Relaxed structures: Pb6CdSe7

Biaxial strain was applied to Pb6CdSe7 in the (110) plane. Positive strain is tensile. Indices refer to the conventional cell of the ordered crystal (I4/mmm). On the cubic axes of the simpler crystal in which Cd and Pb aren't told apart, (110) is of the type {100}. The atoms and the rest of the lattice relaxed, so that the only stress is the imposed one.

Pb6CdSe7 (I4/mmm), -1% biaxial strain in the (110) plane, relaxed in HSE06:
{"group": "Fmmm", "cell": {"a": 6.079, "b": 6.154, "c": 42.159}, "sites": [["Cd", "4b", 0, 0, 0.5], ["Pb", "8i", 0, 0, 0.0681], ["Pb", "8i", 0, 0, 0.2132], ["Pb", "8i", 0, 0, 0.3585], ["Se", "4a", 0, 0, 0], ["Se", "8i", 0, 0, 0.1424], ["Se", "8i", 0, 0, 0.2874], ["Se", "8i", 0, 0, 0.4348]]}

Pb6CdSe7 (I4/mmm), -1% biaxial strain in the (110) plane, relaxed in PBEsol:
{"group": "Fmmm", "cell": {"a": 6.0, "b": 6.074, "c": 41.674}, "sites": [["Cd", "4b", 0, 0, 0.5], ["Pb", "8i", 0, 0, 0.0687], ["Pb", "8i", 0, 0, 0.2136], ["Pb", "8i", 0, 0, 0.3589], ["Se", "4a", 0, 0, 0], ["Se", "8i", 0, 0, 0.142], ["Se", "8i", 0, 0, 0.2869], ["Se", "8i", 0, 0, 0.4342]]}

Pb6CdSe7 (I4/mmm), -1% biaxial strain in the (110) plane, relaxed in r2SCAN:
{"group": "Fmmm", "cell": {"a": 6.079, "b": 6.155, "c": 42.203}, "sites": [["Cd", "4b", 0, 0, 0.5], ["Pb", "8i", 0, 0, 0.0682], ["Pb", "8i", 0, 0, 0.2133], ["Pb", "8i", 0, 0, 0.3586], ["Se", "4a", 0, 0, 0], ["Se", "8i", 0, 0, 0.1423], ["Se", "8i", 0, 0, 0.2873], ["Se", "8i", 0, 0, 0.4348]]}

Pb6CdSe7 (I4/mmm), -0.5% biaxial strain in the (110) plane, relaxed in HSE06:
{"group": "Fmmm", "cell": {"a": 6.11, "b": 6.147, "c": 42.372}, "sites": [["Cd", "4b", 0, 0, 0.5], ["Pb", "8i", 0, 0, 0.0679], ["Pb", "8i", 0, 0, 0.213], ["Pb", "8i", 0, 0, 0.3583], ["Se", "4a", 0, 0, 0], ["Se", "8i", 0, 0, 0.1425], ["Se", "8i", 0, 0, 0.2875], ["Se", "8i", 0, 0, 0.435]]}

Pb6CdSe7 (I4/mmm), -0.5% biaxial strain in the (110) plane, relaxed in PBEsol:
{"group": "Fmmm", "cell": {"a": 6.031, "b": 6.068, "c": 41.885}, "sites": [["Cd", "4b", 0, 0, 0.5], ["Pb", "8i", 0, 0, 0.0686], ["Pb", "8i", 0, 0, 0.2136], ["Pb", "8i", 0, 0, 0.3588], ["Se", "4a", 0, 0, 0], ["Se", "8i", 0, 0, 0.142], ["Se", "8i", 0, 0, 0.2869], ["Se", "8i", 0, 0, 0.4343]]}

Pb6CdSe7 (I4/mmm), -0.5% biaxial strain in the (110) plane, relaxed in r2SCAN:
{"group": "Fmmm", "cell": {"a": 6.11, "b": 6.148, "c": 42.416}, "sites": [["Cd", "4b", 0, 0, 0.5], ["Pb", "8i", 0, 0, 0.068], ["Pb", "8i", 0, 0, 0.2132], ["Pb", "8i", 0, 0, 0.3585], ["Se", "4a", 0, 0, 0], ["Se", "8i", 0, 0, 0.1423], ["Se", "8i", 0, 0, 0.2873], ["Se", "8i", 0, 0, 0.4349]]}

Pb6CdSe7 (I4/mmm), +0.5% biaxial strain in the (110) plane, relaxed in HSE06:
{"group": "Fmmm", "cell": {"a": 6.136, "b": 6.172, "c": 42.797}, "sites": [["Cd", "4b", 0, 0, 0.5], ["Pb", "8i", 0, 0, 0.0674], ["Pb", "8i", 0, 0, 0.2126], ["Pb", "8i", 0, 0, 0.3579], ["Se", "4a", 0, 0, 0], ["Se", "8i", 0, 0, 0.1427], ["Se", "8i", 0, 0, 0.2878], ["Se", "8i", 0, 0, 0.4355]]}

Pb6CdSe7 (I4/mmm), +0.5% biaxial strain in the (110) plane, relaxed in PBEsol:
{"group": "Fmmm", "cell": {"a": 6.055, "b": 6.091, "c": 42.306}, "sites": [["Cd", "4b", 0, 0, 0.5], ["Pb", "8i", 0, 0, 0.0684], ["Pb", "8i", 0, 0, 0.2134], ["Pb", "8i", 0, 0, 0.3586], ["Se", "4a", 0, 0, 0], ["Se", "8i", 0, 0, 0.142], ["Se", "8i", 0, 0, 0.2869], ["Se", "8i", 0, 0, 0.4345]]}

Pb6CdSe7 (I4/mmm), +0.5% biaxial strain in the (110) plane, relaxed in r2SCAN:
{"group": "Fmmm", "cell": {"a": 6.134, "b": 6.171, "c": 42.842}, "sites": [["Cd", "4b", 0, 0, 0.5], ["Pb", "8i", 0, 0, 0.0676], ["Pb", "8i", 0, 0, 0.2129], ["Pb", "8i", 0, 0, 0.3582], ["Se", "4a", 0, 0, 0], ["Se", "8i", 0, 0, 0.1425], ["Se", "8i", 0, 0, 0.2875], ["Se", "8i", 0, 0, 0.4353]]}

Pb6CdSe7 (I4/mmm), +1% biaxial strain in the (110) plane, relaxed in HSE06:
{"group": "Fmmm", "cell": {"a": 6.131, "b": 6.202, "c": 43.01}, "sites": [["Cd", "4b", 0, 0, 0.5], ["Pb", "8i", 0, 0, 0.0671], ["Pb", "8i", 0, 0, 0.2123], ["Pb", "8i", 0, 0, 0.3576], ["Se", "4a", 0, 0, 0], ["Se", "8i", 0, 0, 0.1429], ["Se", "8i", 0, 0, 0.288], ["Se", "8i", 0, 0, 0.4358]]}

Pb6CdSe7 (I4/mmm), +1% biaxial strain in the (110) plane, relaxed in PBEsol:
{"group": "Fmmm", "cell": {"a": 6.048, "b": 6.122, "c": 42.516}, "sites": [["Cd", "4b", 0, 0, 0.5], ["Pb", "8i", 0, 0, 0.0682], ["Pb", "8i", 0, 0, 0.2133], ["Pb", "8i", 0, 0, 0.3585], ["Se", "4a", 0, 0, 0], ["Se", "8i", 0, 0, 0.142], ["Se", "8i", 0, 0, 0.287], ["Se", "8i", 0, 0, 0.4347]]}

Pb6CdSe7 (I4/mmm), +1% biaxial strain in the (110) plane, relaxed in r2SCAN:
{"group": "Fmmm", "cell": {"a": 6.129, "b": 6.202, "c": 43.055}, "sites": [["Cd", "4b", 0, 0, 0.5], ["Pb", "8i", 0, 0, 0.0673], ["Pb", "8i", 0, 0, 0.2126], ["Pb", "8i", 0, 0, 0.3579], ["Se", "4a", 0, 0, 0], ["Se", "8i", 0, 0, 0.1426], ["Se", "8i", 0, 0, 0.2877], ["Se", "8i", 0, 0, 0.4356]]}

Pb6CdSe7 (I4/mmm), +1% biaxial strain in the (110) plane, other dimensions held, relaxed in HSE06:
{"group": "Fmmm", "cell": {"a": 6.141, "b": 6.202, "c": 43.01}, "sites": [["Cd", "4b", 0, 0, 0.5], ["Pb", "8i", 0, 0, 0.0671], ["Pb", "8i", 0, 0, 0.2122], ["Pb", "8i", 0, 0, 0.3576], ["Se", "4a", 0, 0, 0], ["Se", "8i", 0, 0, 0.1429], ["Se", "8i", 0, 0, 0.2881], ["Se", "8i", 0, 0, 0.4359]]}

Pb6CdSe7 (I4/mmm), +1% biaxial strain in the (110) plane, other dimensions held, relaxed in PBEsol:
{"group": "Fmmm", "cell": {"a": 6.061, "b": 6.122, "c": 42.516}, "sites": [["Cd", "4b", 0, 0, 0.5], ["Pb", "8i", 0, 0, 0.0682], ["Pb", "8i", 0, 0, 0.2133], ["Pb", "8i", 0, 0, 0.3584], ["Se", "4a", 0, 0, 0], ["Se", "8i", 0, 0, 0.142], ["Se", "8i", 0, 0, 0.287], ["Se", "8i", 0, 0, 0.4347]]}

Pb6CdSe7 (I4/mmm), +1% biaxial strain in the (110) plane, other dimensions held, relaxed in r2SCAN:
{"group": "Fmmm", "cell": {"a": 6.141, "b": 6.202, "c": 43.055}, "sites": [["Cd", "4b", 0, 0, 0.5], ["Pb", "8i", 0, 0, 0.0673], ["Pb", "8i", 0, 0, 0.2126], ["Pb", "8i", 0, 0, 0.3579], ["Se", "4a", 0, 0, 0], ["Se", "8i", 0, 0, 0.1426], ["Se", "8i", 0, 0, 0.2877], ["Se", "8i", 0, 0, 0.4356]]}
